Sn5Pb3O8 (P4mm)

Sn5Pb3O8 was modelled from Sn5Ge3O8 (Cm; itself made from SnO by substitution) by replacing Ge by Pb.

How was it computed?
Structure relaxed by rVV10 in our DFT code. Also run on that structure: the hybrid HSE06 (VASP).

Computing times, on virtual CPUs of a shared Intel Xeon (Granite Rapids) server
Method | k-points | One run
rVV10 (our DFT code) | 8×8×2 | 2.3 min on 2 CPUs
r2SCAN (our DFT code) | 8×8×2 | 4.1 min on 6 CPUs
HSE06 (VASP) | 4×4×1 | not given
One run is the wall time to compute the 16-atom cell from scratch, at fixed geometry with those k-points, plus any analysis of its bands, orbitals and charges, which differs between methods.

Spin-orbit coupling is left out of the properties listed below, though the crystal holds Pb. The geometry comes from the rVV10 functional, which tends to make lattice constants too large, by up to about 3%.

Where are the atoms?
data_Sn5Pb3O8
_symmetry_space_group_name_H-M 'P4mm'
_symmetry_Int_Tables_number 99
_cell_length_a 3.95
_cell_length_b 3.95
_cell_length_c 20.043
_cell_angle_alpha 90
_cell_angle_beta 90
_cell_angle_gamma 90
loop_
_atom_site_label
_atom_site_fract_x
_atom_site_fract_y
_atom_site_fract_z
O1 0 0.5 0.1245
O2 0 0.5 0.3769
O3 0 0.5 0.6296
O4 0 0.5 0.8723
Pb1 0 0 0.3133
Pb2 0.5 0.5 0.9342
Pb3 0 0 0.5662
Sn1 0.5 0.5 0.4325
Sn2 0 0 0.0664
Sn3 0.5 0.5 0.1808
Sn4 0.5 0.5 0.6853
Sn5 0 0 0.8148

Sn has 4 O at 2.27 to 2.29 Å; Pb has 4 O at 2.33 to 2.35 Å.

What does the calculation predict?
Property | Method and value
Band gap (eV) | rVV10 gives 0.08, HSE06 gives 0.38
Formation energy (eV/atom) | rVV10 gives −1.357
Volume per atom (Å³) | rVV10 gives 19.55

The hybrid HSE06@PBE in the program GPAW has no result, as it needs a gap in the underlying bands, and they have none.